Relaxed structures: YScHf2O7

In YScHf2O7, every Y atom was replaced by Al or La. Each began in the structure of YScHf2O7, and the atoms and the lattice relaxed within its symmetry.

LaScHf2O7 (C2), held on the lattice of YScHf2O7, relaxed in PBEsol (Quantum ESPRESSO):
{"group": "C2", "cell": {"a": 6.733, "b": 9.107, "c": 5.461, "beta": 98.97}, "sites": [["Hf", "4c", 0.2424, 0.5017, 0.5919], ["La", "2a", 0, 0.7121, 0], ["O", "2b", 0, 0.943, 0.5], ["O", "4c", 0.058, 0.5079, 0.268], ["O", "4c", 0.1976, 0.1805, 0.2105], ["O", "4c", 0.2291, 0.3253, 0.792], ["Sc", "2a", 0, 0.3141, 0]]}
